Relaxed structures: LaAlO3

A uniaxial stress strained LaAlO3 along [110]. Positive strain is tensile. The atoms and the rest of the lattice relaxed, so that the only stress is the imposed one.

LaAlO3 (Pm-3m), -3% uniaxial strain along [110], relaxed in PBE (GPAW):
{"group": "Cmmm", "cell": {"a": 5.239, "b": 5.42, "c": 3.86}, "sites": [["Al", "2a", 0, 0, 0], ["La", "2c", 0, 0.5, 0.5], ["O", "2d", 0, 0, 0.5], ["O", "4e", 0.25, 0.25, 0]]}

LaAlO3 (Pm-3m), -1.5% uniaxial strain along [110], relaxed in PBE (GPAW):
{"group": "Cmmm", "cell": {"a": 5.321, "b": 5.41, "c": 3.839}, "sites": [["Al", "2a", 0, 0, 0], ["La", "2c", 0, 0.5, 0.5], ["O", "2d", 0, 0, 0.5], ["O", "4e", 0.25, 0.25, 0]]}

LaAlO3 (Pm-3m), +1.5% uniaxial strain along [110], relaxed in PBE (GPAW):
{"group": "Cmmm", "cell": {"a": 5.394, "b": 5.483, "c": 3.801}, "sites": [["Al", "2a", 0, 0, 0], ["La", "2c", 0, 0.5, 0.5], ["O", "2d", 0, 0, 0.5], ["O", "4e", 0.25, 0.25, 0]]}

LaAlO3 (Pm-3m), +3% uniaxial strain along [110], relaxed in PBE (GPAW):
{"group": "Cmmm", "cell": {"a": 5.388, "b": 5.564, "c": 3.783}, "sites": [["Al", "2a", 0, 0, 0], ["La", "2c", 0, 0.5, 0.5], ["O", "2d", 0, 0, 0.5], ["O", "4e", 0.25, 0.25, 0]]}

LaAlO3 (Pm-3m), +3% uniaxial strain along [110], other dimensions held, relaxed in PBE (GPAW):
{"group": "Cmmm", "cell": {"a": 5.402, "b": 5.564, "c": 3.819}, "sites": [["Al", "2a", 0, 0, 0], ["La", "2c", 0, 0.5, 0.5], ["O", "2d", 0, 0, 0.5], ["O", "4e", 0.25, 0.25, 0]]}
